Relaxed structures: RuAl

The outermost plane of Al on both faces of a (110) film of RuAl was replaced by Si, Ti or Ge. The film has 10 atoms in its cell. They relaxed, at the in-plane lattice that an earlier step gave it.

A (110) film of RuAl, about 11 Å thick, with Ge for the outermost Al, relaxed in PBE:
10
Lattice="3.0037 0 0 0 4.2479 0 0 0 21.4556" pbc="T T F"
Ru 1.502 0 6.506
Ge 0 2.124 6.475
Al 0 0 8.633
Ru 1.502 2.124 8.598
Ru 1.502 0 10.728
Al 0 2.124 10.728
Al 0 0 12.823
Ru 1.502 2.124 12.857
Ru 1.502 0 14.949
Ge 0 2.124 14.981
